Crystal record: Ge2ZrTiO6 (Amm2)

Ge2ZrTiO6 was modelled from Pb2ZrTiO6 (Amm2; itself made from PbTiO3 by substitution) by replacing Pb by Ge.

Method
We optimised the atoms and lattice with plane-wave PBE in VASP, keeping the symmetry. We then ran the hybrid HSE06 (VASP) on the result. For comparison we relaxed it with the machine-learned potential MACE-MPA-0.

Computing times, on virtual CPUs of a shared server
Method | k-points | One run
PBE (VASP) | 6×4×4 | 2.7 min on 1 CPU
r2SCAN+rVV10 (VASP) | 6×4×4 | 5.2 min on 1 CPU
HSE06 (VASP) | 4×2×2 | 5.4 min on 2 CPUs
MACE-MPA-0 | n/a | under 1 s on 1 CPU
One run is the wall time to compute the 10-atom cell from scratch, at fixed geometry with those k-points, plus any analysis of its bands, orbitals and charges, which differs between methods.

A machine-learned potential finds that this structure, once disturbed, distorts and gains at least 91 meV per atom.

Properties
Band gap (eV): PBE gives 1.61, HSE06 gives 2.56
Formation energy (eV/atom): PBE gives −2.241, MACE-MPA-0 gives −2.344
Volume per atom (Å³): PBE gives 13.82, MACE-MPA-0 gives 13.78
Long-wavelength refractive index: PBE gives 2.40
Highest TO phonon at Γ (cm⁻¹): PBE gives 879, MACE-MPA-0 gives 879

In PBE the gap is direct; the valence edge is mainly O p and Ge s; the conduction edge is mainly Ge p.

Stability
At 0 K, PBE finds it unstable, with imaginary vibration at the zone centre (down to 185i cm⁻¹).

Structure
The crystal is orthorhombic (Amm2). Its primitive cell in fractional coordinates:
a, b, c = 3.883, 5.997, 5.997 Å; α, β, γ = 81.91°, 90°, 90°
O 0.5 0.7172 0.2442
O 0 0.4829 0.4829
O 0.5 0.7387 0.7387
O 0.5 0.2442 0.7172
O 0 0.9703 0.9703
O 0.5 0.2495 0.2495
Ti 0.5 0.5515 0.5515
Zr 0.5 0.0366 0.0366
Ge 0 0.5656 0.1337
Ge 0 0.1337 0.5656

Zr has 5 O at 1.93 to 2.13 Å; Ti has 5 O at 1.69 to 2.04 Å; Ge has 6 O at 2.08 to 2.73 Å.